Relaxed structures: InAlO3

In InAlO3, one O atom in 24 (next to 2 Al and 2 In) was replaced by N, F or Cl. All runs used one cell of 40 atoms, in which the atoms and the lattice relaxed.

N substituting for O (next to 2 Al and 2 In) in InAlO3 (R32), 1 in 24, spin-polarized, relaxed in PBEsol:
{"group": "C2", "cell": {"a": 10.92, "b": 10.424, "c": 7.483, "beta": 93.55}, "sites": [["Al", "4c", 0.1022, 0, 0.3956], ["Al", "4c", 0.1067, 0.497, 0.4035], ["Al", "4c", 0.1466, 0.7514, 0.1037], ["Al", "4c", 0.1471, 0.2504, 0.1028], ["In", "4c", 0.1074, 0.5001, 0.8903], ["In", "4c", 0.1082, 0.0007, 0.8937], ["In", "4c", 0.1417, 0.7517, 0.6062], ["In", "4c", 0.143, 0.2471, 0.6073], ["N", "2b", 0, 0.6355, 0.5], ["O", "2a", 0, 0.3328, 0], ["O", "2a", 0, 0.832, 0], ["O", "2b", 0, 0.1351, 0.5], ["O", "4c", 0.0666, 0.9337, 0.6366], ["O", "4c", 0.0669, 0.4281, 0.6361], ["O", "4c", 0.0828, 0.5863, 0.1756], ["O", "4c", 0.084, 0.0857, 0.1673], ["O", "4c", 0.1673, 0.8367, 0.3289], ["O", "4c", 0.1677, 0.3333, 0.3325], ["O", "4c", 0.1814, 0.6826, 0.8663], ["O", "4c", 0.1836, 0.1824, 0.8659], ["O", "4c", 0.2468, 0.0789, 0.4983], ["O", "4c", 0.2488, 0.3861, 0.0019]]}

F substituting for O (next to 2 Al and 2 In) in InAlO3 (R32), 1 in 24, relaxed in PBEsol:
{"group": "C2", "cell": {"a": 10.936, "b": 10.437, "c": 7.536, "beta": 93.38}, "sites": [["Al", "4c", 0.1034, 0.0003, 0.3966], ["Al", "4c", 0.1086, 0.4935, 0.391], ["Al", "4c", 0.1454, 0.2476, 0.0987], ["Al", "4c", 0.1467, 0.7499, 0.1043], ["F", "2b", 0, 0.6446, 0.5], ["In", "4c", 0.1076, 0.9971, 0.8927], ["In", "4c", 0.1086, 0.501, 0.8925], ["In", "4c", 0.1358, 0.2517, 0.6169], ["In", "4c", 0.1545, 0.7548, 0.6086], ["O", "2a", 0, 0.3302, 0], ["O", "2a", 0, 0.8296, 0], ["O", "2b", 0, 0.1339, 0.5], ["O", "4c", 0.0662, 0.4402, 0.6307], ["O", "4c", 0.0682, 0.9314, 0.6336], ["O", "4c", 0.0842, 0.5855, 0.174], ["O", "4c", 0.0844, 0.0834, 0.1694], ["O", "4c", 0.1607, 0.3315, 0.3278], ["O", "4c", 0.1677, 0.8349, 0.332], ["O", "4c", 0.1824, 0.6829, 0.8651], ["O", "4c", 0.183, 0.1801, 0.8672], ["O", "4c", 0.248, 0.5814, 0.4975], ["O", "4c", 0.2489, 0.3837, 0.9993]]}

Cl substituting for O (next to 2 Al and 2 In) in InAlO3 (R32), 1 in 24, relaxed in PBEsol:
{"group": "C2", "cell": {"a": 11.139, "b": 10.507, "c": 7.538, "beta": 93.2}, "sites": [["Al", "4c", 0.1027, 0, 0.3961], ["Al", "4c", 0.1131, 0.4921, 0.3885], ["Al", "4c", 0.1418, 0.2459, 0.0922], ["Al", "4c", 0.1484, 0.749, 0.104], ["Cl", "2b", 0, 0.6604, 0.5], ["In", "4c", 0.1075, 0.9948, 0.8964], ["In", "4c", 0.1092, 0.5016, 0.891], ["In", "4c", 0.1315, 0.249, 0.6222], ["In", "4c", 0.173, 0.7676, 0.6169], ["O", "2a", 0, 0.3286, 0], ["O", "2a", 0, 0.8273, 0], ["O", "2b", 0, 0.1333, 0.5], ["O", "4c", 0.068, 0.4376, 0.6297], ["O", "4c", 0.0686, 0.9331, 0.635], ["O", "4c", 0.083, 0.083, 0.168], ["O", "4c", 0.0872, 0.5823, 0.1685], ["O", "4c", 0.1512, 0.3305, 0.3206], ["O", "4c", 0.1711, 0.8371, 0.3305], ["O", "4c", 0.1823, 0.1774, 0.8679], ["O", "4c", 0.1853, 0.6823, 0.8665], ["O", "4c", 0.2474, 0.0796, 0.5041], ["O", "4c", 0.2477, 0.3827, 0.9992]]}
